Relaxed structures: AgAl7

In AgAl7, one Ag atom in 4 was replaced by Li, Pd or Cd. All runs used one cell of 32 atoms, in which the atoms and the lattice relaxed.

AgAl7 (Fm-3m), relaxed in rVV10 (our DFT code):
{"group": "Fm-3m", "cell": {"a": 8.101}, "sites": [["Ag", "4a", 0, 0, 0], ["Al", "4b", 0, 0, 0.5], ["Al", "24d", 0, 0.25, 0.25]]}

AgAl7 (Fm-3m), relaxed in r2SCAN+SOC (our DFT code):
{"group": "Fm-3m", "cell": {"a": 8.018}, "sites": [["Ag", "4a", 0, 0, 0], ["Al", "4b", 0, 0, 0.5], ["Al", "24d", 0, 0.25, 0.25]]}

Li substituting for Ag in AgAl7 (Fm-3m), 1 in 4, relaxed in r2SCAN (our DFT code):
{"group": "Pm-3m", "cell": {"a": 8.015}, "sites": [["Ag", "3c", 0, 0.5, 0.5], ["Al", "1b", 0.5, 0.5, 0.5], ["Al", "3d", 0, 0, 0.5], ["Al", "12i", 0, 0.2479, 0.2479], ["Al", "12j", 0.2496, 0.2496, 0.5], ["Li", "1a", 0, 0, 0]]}

Li substituting for Ag in AgAl7 (Fm-3m), 1 in 4, relaxed in PBEsol (VASP):
{"group": "Pm-3m", "cell": {"a": 8.034}, "sites": [["Ag", "3c", 0, 0.5, 0.5], ["Al", "1b", 0.5, 0.5, 0.5], ["Al", "3d", 0, 0, 0.5], ["Al", "12i", 0, 0.2483, 0.2483], ["Al", "12j", 0.2497, 0.2497, 0.5], ["Li", "1a", 0, 0, 0]]}

Li substituting for Ag in AgAl7 (Fm-3m), 1 in 4, relaxed in rVV10 (our DFT code):
{"group": "Pm-3m", "cell": {"a": 8.088}, "sites": [["Ag", "3c", 0, 0.5, 0.5], ["Al", "1b", 0.5, 0.5, 0.5], ["Al", "3d", 0, 0, 0.5], ["Al", "12i", 0, 0.2471, 0.2471], ["Al", "12j", 0.2493, 0.2493, 0.5], ["Li", "1a", 0, 0, 0]]}

Li substituting for Ag in AgAl7 (Fm-3m), 1 in 4, relaxed in r2SCAN+SOC (our DFT code):
{"group": "Pm-3m", "cell": {"a": 8.014}, "sites": [["Ag", "3c", 0, 0.5, 0.5], ["Al", "1b", 0.5, 0.5, 0.5], ["Al", "3d", 0, 0, 0.5], ["Al", "12i", 0, 0.2479, 0.2479], ["Al", "12j", 0.2497, 0.2497, 0.5], ["Li", "1a", 0, 0, 0]]}

Pd substituting for Ag in AgAl7 (Fm-3m), 1 in 4, relaxed in r2SCAN (our DFT code):
{"group": "Pm-3m", "cell": {"a": 7.99}, "sites": [["Ag", "3c", 0, 0.5, 0.5], ["Al", "1b", 0.5, 0.5, 0.5], ["Al", "3d", 0, 0, 0.5], ["Al", "12i", 0, 0.2465, 0.2465], ["Al", "12j", 0.2492, 0.2492, 0.5], ["Pd", "1a", 0, 0, 0]]}

Pd substituting for Ag in AgAl7 (Fm-3m), 1 in 4, relaxed in PBEsol (VASP):
{"group": "Pm-3m", "cell": {"a": 8.006}, "sites": [["Ag", "3c", 0, 0.5, 0.5], ["Al", "1b", 0.5, 0.5, 0.5], ["Al", "3d", 0, 0, 0.5], ["Al", "12i", 0, 0.2465, 0.2465], ["Al", "12j", 0.2492, 0.2492, 0.5], ["Pd", "1a", 0, 0, 0]]}

Pd substituting for Ag in AgAl7 (Fm-3m), 1 in 4, relaxed in rVV10 (our DFT code):
{"group": "Pm-3m", "cell": {"a": 8.067}, "sites": [["Ag", "3c", 0, 0.5, 0.5], ["Al", "1b", 0.5, 0.5, 0.5], ["Al", "3d", 0, 0, 0.5], ["Al", "12i", 0, 0.2467, 0.2467], ["Al", "12j", 0.2493, 0.2493, 0.5], ["Pd", "1a", 0, 0, 0]]}

Pd substituting for Ag in AgAl7 (Fm-3m), 1 in 4, relaxed in r2SCAN+SOC (our DFT code):
{"group": "Pm-3m", "cell": {"a": 7.989}, "sites": [["Ag", "3c", 0, 0.5, 0.5], ["Al", "1b", 0.5, 0.5, 0.5], ["Al", "3d", 0, 0, 0.5], ["Al", "12i", 0, 0.2465, 0.2465], ["Al", "12j", 0.2492, 0.2492, 0.5], ["Pd", "1a", 0, 0, 0]]}

Cd substituting for Ag in AgAl7 (Fm-3m), 1 in 4, relaxed in r2SCAN (our DFT code):
{"group": "Pm-3m", "cell": {"a": 8.048}, "sites": [["Ag", "3c", 0, 0.5, 0.5], ["Al", "1b", 0.5, 0.5, 0.5], ["Al", "3d", 0, 0, 0.5], ["Al", "12i", 0, 0.253, 0.253], ["Al", "12j", 0.2504, 0.2504, 0.5], ["Cd", "1a", 0, 0, 0]]}

Cd substituting for Ag in AgAl7 (Fm-3m), 1 in 4, relaxed in PBEsol (VASP):
{"group": "Pm-3m", "cell": {"a": 8.067}, "sites": [["Ag", "3c", 0, 0.5, 0.5], ["Al", "1b", 0.5, 0.5, 0.5], ["Al", "3d", 0, 0, 0.5], ["Al", "12i", 0, 0.2533, 0.2533], ["Al", "12j", 0.2505, 0.2505, 0.5], ["Cd", "1a", 0, 0, 0]]}

Cd substituting for Ag in AgAl7 (Fm-3m), 1 in 4, relaxed in rVV10 (our DFT code):
{"group": "Pm-3m", "cell": {"a": 8.13}, "sites": [["Ag", "3c", 0, 0.5, 0.5], ["Al", "1b", 0.5, 0.5, 0.5], ["Al", "3d", 0, 0, 0.5], ["Al", "12i", 0, 0.2531, 0.2531], ["Al", "12j", 0.2503, 0.2503, 0.5], ["Cd", "1a", 0, 0, 0]]}

Cd substituting for Ag in AgAl7 (Fm-3m), 1 in 4, relaxed in r2SCAN+SOC (our DFT code):
{"group": "Pm-3m", "cell": {"a": 8.046}, "sites": [["Ag", "3c", 0, 0.5, 0.5], ["Al", "1b", 0.5, 0.5, 0.5], ["Al", "3d", 0, 0, 0.5], ["Al", "12i", 0, 0.253, 0.253], ["Al", "12j", 0.2503, 0.2503, 0.5], ["Cd", "1a", 0, 0, 0]]}
